Relaxed structures: Ga2S2Se

In Ga2S2Se, a fraction x of the S atoms was replaced by Te. Every composition used one cell of 10 atoms with 4 of these sites, and the atoms and the lattice relaxed.

Ga2S2Se (I41md), relaxed in WC (GPAW):
{"group": "I4_1md", "cell": {"a": 6.877, "c": 10.468}, "sites": [["Ga", "8b", 0, 0.2295, 0.7499], ["S", "8b", 0, 0.25, 0.9698], ["Se", "4a", 0, 0, 0.3605]]}

Ga2S2Se (I41md), relaxed in vdW-DF3-opt2 (Quantum ESPRESSO):
{"group": "I4_1md", "cell": {"a": 6.876, "c": 10.343}, "sites": [["Ga", "8b", 0, 0.2301, 0.7498], ["S", "8b", 0, 0.2501, 0.9716], ["Se", "4a", 0, 0, 0.3569]]}

Ga2S2Se (I41md), relaxed in LC-ωPBE (our DFT code):
{"group": "I4_1md", "cell": {"a": 6.829, "c": 10.397}, "sites": [["Ga", "8b", 0, 0.229, 0.7502], ["S", "8b", 0, 0.2561, 0.9668], ["Se", "4a", 0, 0, 0.3658]]}

Ga4TeS3Se2 (Cm), relaxed in PBEsol (our DFT code):
{"group": "Cm", "cell": {"a": 12.405, "b": 7.009, "c": 7.007, "beta": 119.69}, "sites": [["Ga", "2a", 0.0025, 0, 0.7749], ["Ga", "2a", 0.0041, 0, 0.2292], ["Ga", "4b", 0.2497, 0.2642, 0.2503], ["S", "2a", 0.2928, 0.5, 0.0603], ["S", "4b", 0.0379, 0.2419, 0.0331], ["Se", "2a", 0.1324, 0, 0.6157], ["Se", "2a", 0.3838, 0, 0.351], ["Te", "2a", 0.2595, 0.5, 0.5526]]}

Ga4TeS3Se2 (Cm), relaxed in r2SCAN (our DFT code):
{"group": "Cm", "cell": {"a": 12.537, "b": 7.07, "c": 7.06, "beta": 119.8}, "sites": [["Ga", "2a", 0.003, 0, 0.776], ["Ga", "2a", 0.0041, 0, 0.2295], ["Ga", "4b", 0.2493, 0.2646, 0.2487], ["S", "2a", 0.2945, 0.5, 0.0643], ["S", "4b", 0.0394, 0.2389, 0.0348], ["Se", "2a", 0.1293, 0, 0.6144], ["Se", "2a", 0.3799, 0, 0.3485], ["Te", "2a", 0.2622, 0.5, 0.5507]]}

Ga4TeS3Se2 (Cm), relaxed in WC (GPAW):
{"group": "Cm", "cell": {"a": 12.456, "b": 7.026, "c": 7.03, "beta": 119.75}, "sites": [["Ga", "2a", 0.4959, 0.5, 0.7707], ["Ga", "2a", 0.4978, 0.5, 0.2257], ["Ga", "4b", 0.2499, 0.2356, 0.7487], ["S", "2a", 0.2082, 0, 0.9424], ["S", "4b", 0.4627, 0.2568, 0.9674], ["Se", "2a", 0.1151, 0.5, 0.6477], ["Se", "2a", 0.3669, 0.5, 0.3834], ["Te", "2a", 0.2404, 0, 0.4473]]}

Ga2TeSSe (Cc), relaxed in PBEsol (our DFT code):
{"group": "Cc", "cell": {"a": 10.363, "b": 9.729, "c": 7.189, "beta": 129.03}, "sites": [["Ga", "4a", 0.0077, 0.2411, 0.5035], ["Ga", "4a", 0.2471, 0.0133, 0.5059], ["S", "4a", 0.0656, 0.0058, 0.5975], ["Se", "4a", 0.4795, 0.1315, 0.2566], ["Te", "4a", 0.2753, 0.2847, 0.537]]}

Ga2TeSSe (Cc), relaxed in WC (GPAW):
{"group": "Cc", "cell": {"a": 10.367, "b": 9.776, "c": 7.208, "beta": 129.08}, "sites": [["Ga", "4a", 0.0079, 0.2416, 0.5032], ["Ga", "4a", 0.2471, 0.0136, 0.5063], ["S", "4a", 0.0632, 0.0054, 0.5953], ["Se", "4a", 0.4811, 0.131, 0.2588], ["Te", "4a", 0.2759, 0.2838, 0.5368]]}

Ga2TeSSe (Cc), relaxed in vdW-DF3-opt2 (Quantum ESPRESSO):
{"group": "Cc", "cell": {"a": 10.529, "b": 9.589, "c": 7.227, "beta": 129.55}, "sites": [["Ga", "4a", 0.0057, 0.2394, 0.5022], ["Ga", "4a", 0.2509, 0.0159, 0.5074], ["S", "4a", 0.0698, 0.0003, 0.5955], ["Se", "4a", 0.4804, 0.1353, 0.2627], ["Te", "4a", 0.2685, 0.2942, 0.5326]]}

Ga2TeSSe (Cc), relaxed in LC-ωPBE (our DFT code):
{"group": "Cc", "cell": {"a": 10.268, "b": 9.798, "c": 7.19, "beta": 129.08}, "sites": [["Ga", "4a", 0.008, 0.2403, 0.5045], ["Ga", "4a", 0.2451, 0.0112, 0.5039], ["S", "4a", 0.067, 0.0099, 0.6002], ["Se", "4a", 0.4778, 0.1304, 0.2471], ["Te", "4a", 0.2774, 0.2761, 0.5447]]}

Ga4Te3SSe2 (Cm), relaxed in HSE06 (our DFT code):
{"group": "Cm", "cell": {"a": 13.415, "b": 7.42, "c": 7.381, "beta": 118.52}, "sites": [["Ga", "2a", 0.2482, 0.5, 0.4929], ["Ga", "2a", 0.2504, 0.5, 0.0113], ["Ga", "4b", 0.4941, 0.2679, 0.9932], ["S", "2a", 0.4451, 0.5, 0.1605], ["Se", "2a", 0.1315, 0.5, 0.651], ["Se", "2a", 0.382, 0, 0.906], ["Te", "2a", 0.4722, 0.5, 0.6971], ["Te", "4b", 0.216, 0.2391, 0.2222]]}

Ga4Te3SSe2 (Cm), relaxed in PBEsol (our DFT code):
{"group": "Cm", "cell": {"a": 13.162, "b": 7.365, "c": 7.289, "beta": 118.37}, "sites": [["Ga", "2a", 0.2478, 0.5, 0.4935], ["Ga", "2a", 0.2491, 0.5, 0.0109], ["Ga", "4b", 0.4943, 0.268, 0.9914], ["S", "2a", 0.4465, 0.5, 0.1641], ["Se", "2a", 0.1259, 0.5, 0.648], ["Se", "2a", 0.3785, 0, 0.9052], ["Te", "2a", 0.4753, 0.5, 0.6936], ["Te", "4b", 0.219, 0.2351, 0.2257]]}

Ga4Te3SSe2 (Cm), relaxed in r2SCAN (our DFT code):
{"group": "Cm", "cell": {"a": 13.313, "b": 7.425, "c": 7.36, "beta": 118.54}, "sites": [["Ga", "2a", 0.2482, 0.5, 0.4932], ["Ga", "2a", 0.2494, 0.5, 0.0111], ["Ga", "4b", 0.494, 0.268, 0.9924], ["S", "2a", 0.4451, 0.5, 0.1607], ["Se", "2a", 0.1297, 0.5, 0.6499], ["Se", "2a", 0.381, 0, 0.9051], ["Te", "2a", 0.474, 0.5, 0.6966], ["Te", "4b", 0.2171, 0.2384, 0.2241]]}

Ga4Te3SSe2 (Cm), relaxed in WC (GPAW):
{"group": "Cm", "cell": {"a": 13.187, "b": 7.38, "c": 7.295, "beta": 118.46}, "sites": [["Ga", "2a", 0.2477, 0.5, 0.4925], ["Ga", "2a", 0.2485, 0.5, 0.0107], ["Ga", "4b", 0.4946, 0.2682, 0.9916], ["S", "2a", 0.4475, 0.5, 0.1671], ["Se", "2a", 0.1245, 0.5, 0.6459], ["Se", "2a", 0.3779, 0, 0.9053], ["Te", "2a", 0.4753, 0.5, 0.6937], ["Te", "4b", 0.2194, 0.2345, 0.2256]]}

Ga2Te2Se (I41md), relaxed in PBEsol (our DFT code):
{"group": "I4_1md", "cell": {"a": 7.488, "c": 12.111}, "sites": [["Ga", "8b", 0, 0.2405, 0.7458], ["Se", "4a", 0, 0, 0.3836], ["Te", "8b", 0, 0.2409, 0.9623]]}

Ga2Te2Se (I41md), relaxed in r2SCAN (our DFT code):
{"group": "I4_1md", "cell": {"a": 7.556, "c": 12.213}, "sites": [["Ga", "8b", 0, 0.2405, 0.7458], ["Se", "4a", 0, 0, 0.3861], ["Te", "8b", 0, 0.2441, 0.9611]]}

Ga2Te2Se (I41md), relaxed in WC (GPAW):
{"group": "I4_1md", "cell": {"a": 7.496, "c": 12.106}, "sites": [["Ga", "8b", 0, 0.2398, 0.7459], ["Se", "4a", 0, 0, 0.3825], ["Te", "8b", 0, 0.2404, 0.9628]]}

Ga2Te2Se (I41md), relaxed in vdW-DF3-opt2 (Quantum ESPRESSO):
{"group": "I4_1md", "cell": {"a": 7.533, "c": 12.002}, "sites": [["Ga", "8b", 0, 0.241, 0.7452], ["Se", "4a", 0, 0, 0.379], ["Te", "8b", 0, 0.24, 0.9652]]}

Ga2Te2Se (I41md), relaxed in LC-ωPBE (our DFT code):
{"group": "I4_1md", "cell": {"a": 7.448, "c": 12.041}, "sites": [["Ga", "8b", 0, 0.2408, 0.7461], ["Se", "4a", 0, 0, 0.3865], ["Te", "8b", 0, 0.2474, 0.9605]]}
